Relaxed structures from a DFT study of Na on Ce's site in CeO2 (Fm-3m)

They can include metastable forms and reference structures, such as a clean host or a free molecule. Learned potentials proposed many of the starting structures, and made any amorphous part.

A periodic cell (Ce38NaO78, atomic moments summing to 0.9 μB), relaxed in r2SCAN:
117
Lattice="-8.1565 5.4377 8.1565 -8.1565 -8.1565 5.4377 8.1565 5.4377 8.1565" pbc="T T T"
O -1.477 -1.495 1.46
Ce -2.693 -0.012 2.689
O 1.369 1.346 3.817
O -4.006 -4.026 4.068
O -4.057 -1.353 4.067
O -1.311 -1.332 4.105
O -4.063 1.355 4.073
O -1.339 1.369 4.139
O -6.884 -6.903 4.761
Ce -5.255 -5.271 5.432
Ce -2.651 -2.669 5.432
Ce -5.422 -0.004 5.428
Ce 0.017 -0.002 5.435
Ce 2.735 2.714 5.412
Ce -2.71 2.693 5.453
O -6.882 -6.903 6.106
O 1.373 1.353 6.697
O -6.705 4.016 6.708
O -6.748 -4.164 6.807
O -4.005 -4.019 6.803
O -6.778 -1.412 6.791
O -4.064 -1.337 6.795
O -1.335 -1.35 6.784
O -6.793 1.321 6.802
O -4.079 1.368 6.792
O -1.352 1.357 6.822
O -4.032 4.088 6.81
O -1.35 4.083 6.796
O 1.349 4.066 6.79
O 4.031 4.07 6.78
Ce 0.002 2.732 8.135
Ce 2.715 5.425 8.142
Ce -8.248 -5.404 8.177
Ce -5.428 -2.715 8.178
Ce -8.146 -0.016 8.154
Ce -2.733 0.001 8.15
Ce -5.472 2.737 8.162
O 1.337 1.357 9.45
O -9.526 -4.091 9.503
O -6.813 -4.081 9.53
O -4.077 -4.105 9.506
O -9.509 -1.391 9.515
O -6.782 -1.377 9.515
O -4.075 -1.365 9.512
O -1.35 -1.342 9.465
O -9.51 1.293 9.505
O -6.803 1.338 9.504
O -4.082 1.367 9.519
O -1.372 1.365 9.53
O -4.031 4.093 9.518
O -1.351 4.084 9.506
O 1.342 4.071 9.514
O 4.028 4.065 9.497
O -6.703 4.027 9.636
Ce -10.851 -0.008 10.848
Ce -0.092 0.036 10.846
Ce 2.725 2.73 10.844
Ce -8.151 -2.722 10.88
Ce -2.692 -2.729 10.902
Ce -5.425 0.002 10.877
Ce -8.146 2.727 10.852
Ce -2.709 2.716 10.878
Ce -5.38 5.331 10.912
Ce 0.001 5.433 10.876
O -1.398 -1.281 12.137
O -9.542 -1.356 12.233
O -6.815 -1.361 12.228
O -4.09 -1.378 12.238
O -12.301 -1.331 12.216
O -4.05 1.34 12.24
O 1.408 1.277 12.198
O -9.485 1.367 12.226
O -6.764 1.354 12.232
O -1.327 1.397 12.235
O -4.058 4.048 12.231
O 1.374 4.04 12.226
O -1.34 4.087 12.236
O -1.351 6.806 12.234
O 1.375 6.77 12.23
O -6.756 4.075 12.338
O -4.06 6.761 12.256
Ce -10.873 -2.711 13.596
Ce -2.682 -0.05 13.589
Ce -8.15 0.011 13.587
Ce -5.418 2.683 13.619
Ce 0.024 2.707 13.588
Ce -2.695 5.436 13.612
Ce 0.006 8.165 13.62
O -6.815 -1.366 14.95
O -4.093 -1.384 14.936
O -6.779 1.35 14.936
O -9.477 1.364 14.948
O -1.332 1.387 14.944
O -1.342 4.056 14.944
O -1.471 9.392 14.851
O -9.546 -1.358 14.955
O -12.301 -1.324 14.971
O -4.057 1.339 14.966
O -4.068 4.071 14.95
O -1.343 6.743 14.959
O -4.081 6.782 14.962
O -1.397 -1.284 15.052
O -6.779 4.073 15.08
Ce -10.85 -0.003 16.331
Ce -5.429 -0.034 16.298
Ce -8.149 2.708 16.335
Ce -2.716 2.719 16.296
Ce -5.423 5.432 16.333
Ce -2.713 8.151 16.304
Na -0.257 10.606 16.32
O -6.773 1.348 17.624
O -9.496 1.373 17.638
O -4.066 4.044 17.645
O -4.074 1.335 17.688
O -4.094 6.767 17.683
O -6.791 4.067 17.945
Ce -5.386 2.607 19.011

A periodic cell (Ce19NaO40, charge -1), relaxed in r2SCAN:
60
Lattice="-2.7188 5.4377 8.1565 8.1565 5.4377 2.7188 -8.1565 5.4377 -2.7188" pbc="T T T"
O -6.697 6.808 -1.263
Ce -2.738 8.06 -0.075
Ce -2.68 2.667 -0.001
Ce -5.458 5.392 -0.017
O -1.341 4.048 1.345
O 1.347 4.018 1.29
O -4.055 6.792 1.331
O -1.276 6.796 1.278
O -3.992 9.55 1.299
O -4.059 4.079 1.39
O -6.77 6.741 1.413
O 1.434 6.676 1.367
O 4.102 6.73 1.395
O 1.358 9.369 1.441
O -1.792 9.036 2.57
Ce 0.027 2.643 2.693
Ce 2.766 5.344 2.703
Ce -2.669 5.417 2.705
Ce 0.219 7.966 2.737
Ce -5.376 8.152 2.718
Ce -2.816 11.066 2.757
O -1.345 9.452 3.909
O -1.335 4.033 4.044
O -4.036 6.789 4.039
O -9.407 9.433 4.018
O 1.42 3.998 4.056
O -1.301 6.708 4.058
O 1.422 6.712 4.11
O 4.046 6.83 4.092
O -6.743 9.492 4.079
O 1.376 9.467 4.142
O -4.074 9.551 4.093
O -4.086 12.301 4.103
O 6.73 6.744 4.157
O -1.338 12.205 4.161
Ce -5.422 10.83 5.441
Ce 0.004 5.383 5.463
Ce -2.731 8.049 5.466
Ce 2.729 8.189 5.487
Ce 0.085 10.922 5.5
Ce -2.675 13.633 5.522
O -4.117 6.823 6.721
O -1.282 6.845 6.721
O -1.34 9.52 6.652
O 1.39 6.771 6.808
O -6.785 9.471 6.8
O -4.056 9.467 6.807
O 1.388 9.519 6.826
O -6.75 12.17 6.786
O -4.048 12.162 6.767
O -1.318 12.211 6.85
O 1.404 12.232 6.822
O 4.122 9.546 6.864
Na -2.614 5.484 8.107
Ce -0.026 8.08 8.13
Ce -2.699 10.822 8.124
Ce 2.77 10.847 8.227
Ce 0.012 13.59 8.166
O 1.341 9.432 9.501
O 4.028 9.409 9.651

A periodic cell (Ce19NaO40, charge +1, net moment 2 μB), relaxed in HSE06:
60
Lattice="-2.7188 5.4377 8.1565 8.1565 5.4377 2.7188 -8.1565 5.4377 -2.7188" pbc="T T T"
O -4.219 6.874 -1.354
Ce -2.634 2.681 -0.035
Ce 0.011 5.429 0.018
Na -0.36 10.484 0.02
Ce -5.349 5.295 0.069
Ce -2.714 8.142 0.052
O 1.219 1.148 0.609
O -6.818 6.771 1.058
O -1.355 4.093 1.321
O -4.156 9.508 1.341
O 1.399 3.94 1.371
O -4.06 4.04 1.352
O 4.122 4.215 1.389
O -4.056 6.754 1.366
O 1.382 6.75 1.352
O -1.307 6.748 1.474
O -1.519 9.353 1.484
O 1.45 9.457 1.491
Ce -2.705 5.459 2.737
Ce 2.734 5.488 2.723
Ce -5.434 8.173 2.665
Ce 0.023 8.182 2.737
Ce -2.693 10.89 2.682
Ce -0.139 2.771 2.757
O -1.349 4.111 4.023
O -4.073 6.87 4.022
O -9.403 9.475 3.987
O -4.06 9.564 4.048
O 1.319 4.076 4.102
O 1.402 6.782 4.057
O 4.109 6.782 4.057
O -6.728 9.584 4.084
O -1.333 9.598 4.079
O -4.162 12.283 4.106
O -1.392 12.284 4.139
O 6.802 6.856 4.168
O 1.384 9.499 4.169
O -1.344 6.831 4.357
Ce -2.803 8.29 5.347
Ce 0.083 5.348 5.391
Ce 2.751 8.153 5.435
Ce -0.01 10.926 5.395
Ce -5.462 10.918 5.457
Ce -2.758 13.627 5.493
O 1.334 12.325 6.645
O -4.03 6.89 6.695
O 1.211 6.893 6.78
O -1.274 9.397 6.777
O -6.731 9.565 6.791
O -4.038 9.562 6.762
O 1.476 9.643 6.832
O 4.143 9.579 6.75
O -1.389 12.181 6.83
O -4.13 12.191 6.882
O -1.5 6.583 7.553
Ce -0.015 13.638 8.14
Ce 0.276 8.47 8.165
Ce 2.85 10.97 8.165
O 3.962 9.37 9.38
O 1.4 12.305 9.466

A periodic cell (Ce19NaO40, net moment 1 μB), relaxed in HSE06:
60
Lattice="-2.7188 5.4377 8.1565 8.1565 5.4377 2.7188 -8.1565 5.4377 -2.7188" pbc="T T T"
O -4.137 6.845 -1.354
Ce -2.663 2.681 -0.028
Ce -5.365 5.312 0.037
Ce 0.014 5.435 0.018
Ce -2.696 8.168 0.036
Na -0.245 10.601 0.01
O 1.299 1.268 0.66
O -6.804 6.781 1.051
O -4.074 4.054 1.341
O -1.363 4.099 1.318
O -4.142 9.509 1.349
O 1.378 4.004 1.383
O 4.099 4.172 1.389
O -4.064 6.763 1.366
O 1.358 6.753 1.35
O -1.329 6.764 1.48
O -1.488 9.391 1.461
O 1.474 9.417 1.504
Ce -0.129 2.759 2.732
Ce -2.719 5.453 2.733
Ce 2.717 5.473 2.716
Ce -5.429 8.166 2.667
Ce 0.018 8.186 2.73
Ce -2.694 10.887 2.683
O -1.352 4.103 4.01
O -4.073 6.847 4.017
O -9.388 9.428 3.964
O 1.314 4.071 4.114
O 1.376 6.78 4.055
O 4.072 6.783 4.057
O -4.057 9.54 4.061
O -6.729 9.566 4.089
O -1.343 9.575 4.079
O -4.123 12.268 4.1
O -1.368 12.272 4.142
O 6.739 6.883 4.187
O 1.374 9.507 4.165
O -1.362 6.815 4.375
Ce 0.066 5.346 5.42
Ce 2.739 8.152 5.44
Ce -2.809 8.256 5.382
Ce -0.015 10.902 5.41
Ce -5.444 10.916 5.45
Ce -2.741 13.626 5.49
O 1.347 12.296 6.647
O -4.114 6.909 6.681
O 1.29 6.859 6.771
O -1.298 9.452 6.776
O -6.731 9.55 6.786
O -4.042 9.566 6.77
O 1.439 9.596 6.836
O 4.124 9.563 6.752
O -1.374 12.183 6.833
O -4.093 12.213 6.871
O -1.419 6.709 7.508
Ce -0.017 13.621 8.143
Ce 0.193 8.366 8.169
Ce 2.807 10.933 8.166
O 3.979 9.402 9.394
O 1.354 12.274 9.472

A periodic cell (Ce19NaO40, charge -1), relaxed in HSE06:
60
Lattice="-2.7188 5.4377 8.1565 8.1565 5.4377 2.7188 -8.1565 5.4377 -2.7188" pbc="T T T"
O -4.069 6.836 -1.346
Ce -2.692 2.681 -0.02
Ce -5.386 5.347 -0.031
Ce 0.019 5.44 0.018
Ce -2.689 8.18 0.028
Na -0.186 10.68 -0.003
O 1.356 1.317 0.707
O -6.794 6.791 1.026
O -4.085 4.067 1.326
O -1.371 4.1 1.316
O 1.338 6.757 1.349
O 1.363 4.049 1.404
O 4.085 4.152 1.4
O -4.071 6.78 1.366
O -4.134 9.517 1.368
O -1.343 6.77 1.482
O -1.471 9.41 1.455
O 1.477 9.394 1.499
Ce -0.108 2.749 2.689
Ce -2.73 5.452 2.73
Ce 2.696 5.465 2.721
Ce -5.427 8.16 2.672
Ce 0.012 8.188 2.736
Ce -2.691 10.88 2.699
O -1.36 4.095 4
O -4.07 6.825 4.03
O -9.394 9.409 3.953
O 1.319 4.077 4.132
O 1.355 6.795 4.055
O 4.043 6.788 4.059
O -4.059 9.516 4.083
O -6.736 9.559 4.097
O -1.343 9.555 4.085
O -4.082 12.251 4.099
O -1.344 12.258 4.143
O 6.692 6.892 4.198
O 1.368 9.523 4.153
O -1.371 6.806 4.388
Ce 2.732 8.153 5.431
Ce -5.422 10.909 5.445
Ce -0.012 10.89 5.415
Ce 0.043 5.363 5.468
Ce -2.788 8.211 5.455
Ce -2.727 13.62 5.477
O 1.356 12.282 6.649
O -4.169 6.902 6.684
O 4.11 9.546 6.741
O 1.363 6.842 6.764
O -6.736 9.546 6.775
O -1.311 9.504 6.775
O -4.045 9.553 6.785
O 1.424 9.573 6.827
O -1.362 12.194 6.834
O -4.064 12.212 6.864
O -1.357 6.767 7.404
Ce -0.022 13.61 8.144
Ce 0.132 8.293 8.168
Ce 2.775 10.91 8.169
O 3.981 9.41 9.393
O 1.318 12.265 9.476

A periodic cell (Ce19NaO40, charge -2, net moment 1 μB), relaxed in HSE06:
60
Lattice="-2.7188 5.4377 8.1565 8.1565 5.4377 2.7188 -8.1565 5.4377 -2.7188" pbc="T T T"
O -6.697 6.886 -1.251
Ce -5.454 5.451 -0.017
Ce -2.693 8.193 0.006
Ce -2.745 2.749 0.069
Na 0.082 10.808 0.069
O -1.385 4.121 1.35
O -1.347 6.79 1.33
O -4.117 9.547 1.345
O -4.082 4.082 1.359
O 1.316 4.091 1.358
O 4.019 4.082 1.366
O -6.793 6.803 1.401
O -4.065 6.825 1.386
O 1.364 6.77 1.356
O 4.104 6.804 1.37
O -1.458 9.434 1.46
O 1.475 9.418 1.466
Ce 0 2.703 2.699
Ce 2.696 5.437 2.718
Ce -2.722 5.468 2.72
Ce -5.425 8.166 2.731
Ce 0.017 8.195 2.681
Ce -2.691 10.887 2.687
O -1.392 4.111 4.047
O -1.369 6.819 4.026
O -9.396 9.423 3.98
O 1.34 4.078 4.087
O -4.09 6.817 4.124
O 1.346 6.806 4.081
O 4.026 6.811 4.084
O 6.696 6.902 4.129
O -6.729 9.509 4.095
O -4.026 9.532 4.056
O -1.319 9.545 4.113
O 1.366 9.534 4.123
O -4.065 12.254 4.077
O -1.34 12.253 4.096
Ce 2.7 8.147 5.449
Ce -2.621 8.188 5.416
Ce -5.406 10.878 5.444
Ce 0.009 10.901 5.447
Ce -0.026 5.43 5.463
Ce -2.703 13.632 5.463
O -1.295 6.89 6.694
O -4.107 6.829 6.765
O 1.381 6.773 6.808
O -6.757 9.543 6.801
O -4.059 9.48 6.781
O -1.346 9.547 6.811
O 1.36 9.494 6.819
O 4.063 9.532 6.76
O -6.752 12.233 6.795
O -4.047 12.219 6.797
O -1.357 12.223 6.811
O 1.359 12.217 6.804
Ce -2.719 10.881 8.149
Ce -0.037 8.107 8.177
Ce 2.692 10.791 8.151
Ce -0.003 13.617 8.17
O 3.977 9.468 9.427

A periodic cell (Ce19NaO40, charge -3), relaxed in HSE06:
60
Lattice="-2.7188 5.4377 8.1565 8.1565 5.4377 2.7188 -8.1565 5.4377 -2.7188" pbc="T T T"
O -6.699 6.883 -1.263
Na 0.002 0.001 0.001
Ce -2.694 2.687 -0.009
Ce -5.459 5.439 -0.029
Ce -0.001 5.438 0
Ce -2.696 8.189 -0.009
O -4.083 4.07 1.338
O -1.364 4.094 1.332
O -4.084 6.807 1.339
O -1.363 6.783 1.331
O 1.33 4.093 1.365
O 4.037 4.089 1.382
O -6.799 6.788 1.403
O 1.332 6.782 1.363
O 4.036 6.79 1.382
O -4.121 9.527 1.357
O -1.454 9.428 1.459
O 1.459 9.43 1.456
Ce -0.01 2.686 2.697
Ce -2.721 5.439 2.692
Ce 2.692 5.439 2.722
Ce -5.436 8.159 2.72
Ce -0.008 8.188 2.697
Ce -2.687 10.874 2.696
O -1.381 4.088 4.036
O -4.074 6.789 4.037
O -1.381 6.789 4.037
O -9.419 9.43 3.98
O 1.337 4.07 4.085
O 1.339 6.806 4.085
O 4.037 6.787 4.076
O -6.753 9.527 4.082
O -4.055 9.509 4.074
O -1.336 9.524 4.121
O 1.358 9.527 4.122
O -4.054 12.244 4.071
O -1.338 12.227 4.122
O 6.701 6.884 4.177
Ce 2.719 8.157 5.438
Ce -5.409 10.878 5.436
Ce -0.028 5.439 5.462
Ce -2.706 8.127 5.462
Ce 0.002 10.875 5.465
Ce -2.71 13.628 5.461
O -4.174 6.885 6.701
O -1.263 6.883 6.701
O 1.403 6.788 6.801
O -6.753 9.526 6.776
O -4.049 9.531 6.792
O -1.352 9.532 6.829
O 1.366 9.509 6.82
O 4.081 9.528 6.755
O -6.754 12.227 6.776
O -4.048 12.221 6.792
O -1.353 12.221 6.826
O 1.365 12.243 6.819
Ce -0.021 8.124 8.168
Ce 2.743 10.877 8.188
Ce -0.021 13.629 8.166
O 3.98 9.43 9.42

A periodic cell (Ce19NaO40, charge -2, net moment 1 μB), relaxed in HSE06:
60
Lattice="-2.7188 5.4377 8.1565 8.1565 5.4377 2.7188 -8.1565 5.4377 -2.7188" pbc="T T T"
O -4.11 6.803 -1.364
O -6.763 6.827 -1.32
Ce -2.674 2.667 -0.02
Ce -5.399 5.341 0.018
Ce 0.001 5.437 0.009
Ce -2.715 8.179 -0.008
O -4.076 4.042 1.342
O -1.37 4.105 1.349
O -6.78 6.811 1.312
O -1.355 6.784 1.348
O -4.14 9.506 1.347
O 1.345 4.037 1.378
O 4.044 4.103 1.359
O -4.07 6.777 1.355
O 1.332 6.773 1.364
O 4.034 6.794 1.363
O -1.472 9.422 1.46
O 1.469 9.452 1.46
Ce -0.098 2.75 2.749
Ce 2.692 5.432 2.717
Ce -2.728 5.461 2.708
Ce -5.441 8.16 2.704
Ce -0.014 8.188 2.701
Ce -2.684 10.862 2.701
O -1.4 4.105 4.046
O -4.079 6.798 4.042
O -9.414 9.429 3.98
O 1.311 4.09 4.107
O -1.376 6.807 4.068
O 1.357 6.812 4.079
O 4.07 6.766 4.069
O -6.75 9.538 4.097
O -4.054 9.51 4.073
O -1.326 9.541 4.115
O 1.376 9.527 4.123
O -4.057 12.238 4.077
O -1.343 12.251 4.135
O 6.747 6.885 4.182
Ce 2.74 8.138 5.437
Ce -5.41 10.873 5.436
Ce 0.001 10.898 5.441
Ce -0.022 5.443 5.474
Ce -2.714 8.133 5.465
Ce -2.732 13.626 5.478
O -4.171 6.875 6.701
O 1.413 6.804 6.796
O -1.255 6.897 6.754
O -6.731 9.516 6.791
O -4.031 9.524 6.798
O 1.371 9.521 6.801
O 4.075 9.531 6.758
O -1.332 9.555 6.809
O -4.087 12.204 6.806
O -1.373 12.224 6.832
O 1.352 12.254 6.771
Ce 0.033 8.188 8.082
Ce 2.743 10.882 8.183
Ce -0.023 13.626 8.15
O 3.976 9.415 9.421
Na 5.368 10.798 10.812

A periodic cell (Ce19NaO40, charge +1, net moment 2 μB), relaxed in DD-RSH-CAM:
60
Lattice="-2.7188 5.4377 8.1565 8.1565 5.4377 2.7188 -8.1565 5.4377 -2.7188" pbc="T T T"
O -4.224 6.86 -1.36
Ce -2.627 2.682 -0.043
Ce 0.006 5.438 0.021
Na -0.368 10.48 0.019
Ce -5.341 5.283 0.083
Ce -2.712 8.149 0.059
O 1.216 1.136 0.596
O -6.814 6.781 1.05
O -1.366 4.105 1.318
O 1.388 6.741 1.345
O -4.155 9.519 1.342
O 1.392 3.928 1.37
O -4.068 4.054 1.36
O 4.12 4.204 1.393
O -4.048 6.766 1.369
O -1.298 6.759 1.477
O -1.522 9.364 1.476
O 1.454 9.439 1.502
Ce -2.708 5.465 2.738
Ce 2.74 5.499 2.724
Ce -5.432 8.169 2.668
Ce 0.034 8.192 2.733
Ce -2.685 10.89 2.674
Ce -0.153 2.778 2.761
O -1.347 4.101 4.012
O -4.077 6.86 4.021
O -9.394 9.46 3.971
O -4.057 9.552 4.046
O 1.322 4.088 4.11
O 1.407 6.793 4.05
O 4.106 6.792 4.059
O -6.718 9.579 4.092
O -1.33 9.589 4.066
O -4.168 12.278 4.113
O -1.39 12.27 4.139
O 6.793 6.87 4.17
O 1.383 9.511 4.179
O -1.351 6.816 4.367
Ce -2.809 8.3 5.333
Ce 0.095 5.339 5.384
Ce 2.749 8.148 5.44
Ce -0.016 10.927 5.392
Ce -5.47 10.916 5.466
Ce -2.759 13.625 5.501
O 1.327 12.324 6.638
O -4.037 6.914 6.691
O 1.202 6.889 6.774
O -1.273 9.396 6.768
O -6.732 9.552 6.795
O -4.043 9.58 6.758
O 1.481 9.637 6.841
O 4.15 9.571 6.755
O -1.394 12.179 6.829
O -4.129 12.209 6.891
O -1.503 6.571 7.561
Ce -0.018 13.632 8.135
Ce 0.285 8.481 8.166
Ce 2.86 10.965 8.173
O 3.961 9.387 9.38
O 1.403 12.29 9.469

A periodic cell (Ce19NaO40, net moment 1 μB), relaxed in DD-RSH-CAM:
60
Lattice="-2.7188 5.4377 8.1565 8.1565 5.4377 2.7188 -8.1565 5.4377 -2.7188" pbc="T T T"
O -4.138 6.831 -1.359
Ce -2.657 2.682 -0.037
Ce -5.357 5.302 0.049
Ce 0.012 5.439 0.02
Ce -2.692 8.18 0.042
Na -0.24 10.61 0.006
O 1.303 1.266 0.658
O -6.798 6.791 1.034
O -4.081 4.073 1.347
O -1.373 4.109 1.31
O 1.362 6.747 1.343
O 1.374 3.998 1.387
O 4.097 4.157 1.393
O -4.056 6.777 1.367
O -4.143 9.524 1.35
O -1.318 6.772 1.487
O -1.489 9.403 1.451
O 1.476 9.4 1.514
Ce -0.143 2.764 2.735
Ce -2.721 5.459 2.733
Ce 2.72 5.484 2.714
Ce -5.43 8.159 2.666
Ce 0.028 8.195 2.725
Ce -2.686 10.886 2.674
O -9.381 9.416 3.947
O -1.352 4.09 3.996
O -4.078 6.834 4.016
O 1.379 6.793 4.046
O 1.315 4.083 4.125
O 4.072 6.796 4.055
O -4.056 9.52 4.057
O -6.721 9.561 4.1
O -1.339 9.567 4.065
O -4.128 12.255 4.107
O -1.367 12.259 4.147
O 6.731 6.895 4.193
O 1.376 9.517 4.178
O -1.369 6.798 4.39
Ce 0.075 5.337 5.413
Ce 2.738 8.142 5.446
Ce -2.816 8.263 5.369
Ce -0.021 10.899 5.412
Ce -5.452 10.912 5.459
Ce -2.746 13.622 5.498
O 1.34 12.292 6.639
O -4.12 6.932 6.675
O 1.283 6.856 6.764
O -6.732 9.536 6.791
O -1.296 9.454 6.768
O -4.046 9.584 6.764
O 1.442 9.586 6.846
O 4.127 9.551 6.754
O -1.38 12.182 6.834
O -4.092 12.23 6.881
O -1.415 6.709 7.518
Ce -0.02 13.616 8.139
Ce 0.196 8.371 8.173
Ce 2.816 10.925 8.173
O 3.977 9.419 9.395
O 1.354 12.258 9.47

A periodic cell (Ce19NaO40, charge -1), relaxed in DD-RSH-CAM:
60
Lattice="-2.7188 5.4377 8.1565 8.1565 5.4377 2.7188 -8.1565 5.4377 -2.7188" pbc="T T T"
O -4.071 6.82 -1.349
Ce -2.688 2.686 -0.027
Ce -5.379 5.343 -0.02
Ce 0.016 5.447 0.021
Ce -2.685 8.196 0.029
Na -0.176 10.697 -0.009
O 1.359 1.318 0.703
O -6.785 6.807 1.007
O -4.093 4.094 1.323
O -1.38 4.109 1.299
O 1.341 6.751 1.345
O 1.358 4.042 1.407
O 4.087 4.144 1.412
O -4.064 6.803 1.368
O -1.472 9.419 1.442
O -4.131 9.536 1.37
O -1.335 6.777 1.491
O 1.482 9.377 1.513
Ce -0.123 2.754 2.693
Ce -2.737 5.451 2.724
Ce 2.694 5.474 2.722
Ce -5.419 8.162 2.678
Ce 0.017 8.196 2.728
Ce -2.68 10.875 2.69
O -9.383 9.393 3.938
O -1.359 4.082 3.982
O -4.074 6.803 4.028
O 1.352 6.809 4.045
O 4.042 6.805 4.056
O -4.051 9.493 4.085
O -1.343 9.543 4.072
O -6.729 9.551 4.118
O -4.085 12.233 4.099
O -1.343 12.242 4.15
O 1.321 4.089 4.151
O 6.681 6.905 4.208
O 1.364 9.533 4.163
O -1.378 6.788 4.405
Ce -2.805 8.209 5.446
Ce 2.726 8.153 5.433
Ce -0.024 10.884 5.419
Ce 0.051 5.351 5.468
Ce -5.425 10.901 5.454
Ce -2.726 13.614 5.479
O 1.348 12.278 6.637
O -4.18 6.925 6.681
O 4.112 9.528 6.743
O 1.362 6.835 6.757
O -6.736 9.532 6.78
O -1.312 9.505 6.768
O -4.048 9.571 6.783
O 1.426 9.572 6.835
O -1.366 12.195 6.84
O -4.061 12.231 6.873
O -1.348 6.772 7.403
Ce -0.023 13.603 8.146
Ce 0.138 8.292 8.171
Ce 2.783 10.898 8.175
O 3.984 9.423 9.386
O 1.318 12.248 9.471

A periodic cell (Ce19NaO40, charge -2, net moment 1 μB), relaxed in DD-RSH-CAM:
60
Lattice="-2.7188 5.4377 8.1565 8.1565 5.4377 2.7188 -8.1565 5.4377 -2.7188" pbc="T T T"
O -6.697 6.885 -1.25
Ce -5.457 5.449 -0.023
Ce -2.686 8.193 0.01
Ce -2.754 2.76 0.088
Na 0.082 10.794 0.075
O -1.342 6.793 1.329
O -4.116 9.545 1.34
O -4.08 4.08 1.354
O -1.386 4.128 1.351
O 1.316 4.089 1.359
O 4.016 4.082 1.366
O -6.793 6.804 1.398
O -4.067 6.821 1.389
O 1.369 6.773 1.356
O -1.461 9.431 1.469
O 1.477 9.415 1.467
Ce -0.004 2.704 2.698
Ce 2.694 5.437 2.719
Ce -2.717 5.471 2.722
Ce -5.424 8.17 2.733
Ce 0.018 8.196 2.675
Ce -2.69 10.891 2.681
O -1.37 6.818 4.026
O -9.388 9.42 3.981
O -1.393 4.112 4.051
O 1.341 4.081 4.086
O -4.089 6.82 4.126
O 1.345 6.809 4.08
O 4.023 6.811 4.084
O 6.689 6.916 4.142
O -6.729 9.51 4.095
O -4.024 9.537 4.052
O -1.319 9.544 4.116
O 1.363 9.537 4.124
O -1.335 12.245 4.102
O -4.07 12.258 4.08
Ce 2.7 8.144 5.444
Ce -2.608 8.2 5.406
Ce -5.407 10.874 5.443
Ce -0.029 5.427 5.464
Ce 0.012 10.908 5.452
Ce -2.701 13.633 5.468
O -1.291 6.898 6.687
O -4.107 6.834 6.762
O 1.379 6.776 6.806
O -6.759 9.546 6.8
O -4.058 9.479 6.782
O -1.345 9.547 6.81
O 1.366 9.492 6.823
O 4.064 9.534 6.754
O -6.753 12.233 6.793
O -4.048 12.207 6.797
O -1.361 12.223 6.814
O 1.357 12.217 6.799
Ce 2.683 10.775 8.139
Ce -0.045 8.102 8.18
Ce -2.715 10.881 8.154
Ce 0 13.618 8.167
O 3.965 9.445 9.413
O 1.396 12.241 9.526

A periodic cell (Ce19NaO40, charge -3), relaxed in DD-RSH-CAM:
60
Lattice="-2.7188 5.4377 8.1565 8.1565 5.4377 2.7188 -8.1565 5.4377 -2.7188" pbc="T T T"
O -6.69 6.888 -1.256
Na 0.003 0.002 0.001
Ce -2.691 2.685 -0.008
Ce -5.452 5.438 -0.036
Ce 0.001 5.438 0.002
Ce -2.689 8.194 -0.007
O -4.084 4.067 1.339
O -1.363 4.097 1.331
O -4.083 6.81 1.338
O -1.363 6.781 1.331
O 1.333 4.097 1.365
O 4.03 4.086 1.389
O -6.795 6.785 1.401
O 1.331 6.78 1.367
O 4.03 6.79 1.388
O -4.119 9.529 1.36
O -1.463 9.428 1.467
O 1.466 9.426 1.463
Ce -0.006 2.685 2.692
Ce -2.724 5.438 2.687
Ce 2.688 5.438 2.727
Ce -5.437 8.157 2.718
Ce -0.009 8.195 2.691
Ce -2.683 10.879 2.705
O -1.387 4.086 4.029
O -4.078 6.784 4.035
O -1.386 6.791 4.029
O -9.411 9.426 3.973
O 1.339 4.068 4.086
O 1.338 6.811 4.084
O 4.036 6.786 4.079
O -6.754 9.529 4.078
O -4.056 9.504 4.072
O -1.332 9.525 4.129
O 1.36 9.529 4.122
O -4.057 12.249 4.074
O -1.329 12.227 4.128
O 6.695 6.889 4.184
Ce 2.72 8.157 5.438
Ce -5.405 10.875 5.432
Ce -0.036 5.439 5.452
Ce -2.711 8.12 5.466
Ce 0.01 10.877 5.47
Ce -2.708 13.629 5.467
O -4.184 6.888 6.694
O -1.255 6.888 6.691
O 1.403 6.784 6.799
O -6.747 9.525 6.77
O -4.047 9.534 6.793
O -1.354 9.535 6.825
O 1.367 9.503 6.819
O 4.08 9.529 6.756
O -6.746 12.229 6.77
O -4.049 12.218 6.794
O -1.353 12.217 6.827
O 1.367 12.249 6.82
Ce -0.027 8.122 8.165
Ce 2.733 10.876 8.193
Ce -0.027 13.63 8.167
O 3.974 9.426 9.412

A periodic cell (Ce19NaO40, charge -2, net moment 1 μB), relaxed in DD-RSH-CAM:
60
Lattice="-2.7188 5.4377 8.1565 8.1565 5.4377 2.7188 -8.1565 5.4377 -2.7188" pbc="T T T"
O -4.112 6.805 -1.364
O -6.764 6.826 -1.32
Ce -2.67 2.66 -0.02
Ce -5.393 5.331 0.022
Ce 0.002 5.439 0.009
Ce -2.715 8.177 -0.007
O -4.081 4.046 1.339
O -1.371 4.109 1.349
O -6.777 6.819 1.312
O -1.352 6.785 1.347
O -4.143 9.502 1.345
O 1.346 4.033 1.379
O 4.047 4.108 1.362
O -4.067 6.772 1.364
O 1.333 6.763 1.364
O 4.039 6.794 1.365
O -1.481 9.419 1.461
O 1.478 9.434 1.468
Ce 2.691 5.434 2.717
Ce -2.726 5.465 2.71
Ce -5.445 8.162 2.706
Ce -0.013 8.188 2.695
Ce -2.685 10.861 2.698
Ce -0.107 2.756 2.753
O -1.396 4.096 4.043
O -4.078 6.803 4.045
O -9.409 9.429 3.974
O 1.31 4.098 4.111
O -1.38 6.798 4.06
O 1.356 6.819 4.081
O 4.064 6.766 4.072
O -6.754 9.535 4.101
O -4.056 9.517 4.074
O -1.323 9.539 4.109
O 1.377 9.535 4.127
O -4.059 12.245 4.079
O -1.34 12.245 4.137
O 6.733 6.895 4.192
Ce 2.742 8.136 5.435
Ce -5.408 10.87 5.44
Ce 0.003 10.9 5.439
Ce -0.024 5.447 5.477
Ce -2.71 8.136 5.464
Ce -2.733 13.628 5.484
O -4.174 6.877 6.695
O -1.246 6.914 6.736
O 1.417 6.799 6.796
O -6.727 9.519 6.794
O -4.028 9.52 6.8
O 1.368 9.507 6.806
O 4.077 9.535 6.756
O -1.329 9.565 6.809
O -4.086 12.202 6.806
O -1.374 12.231 6.833
O 1.352 12.249 6.769
Ce 0.039 8.193 8.073
Ce 2.743 10.881 8.184
Ce -0.026 13.624 8.151
O 3.969 9.408 9.412
Na 5.356 10.786 10.799
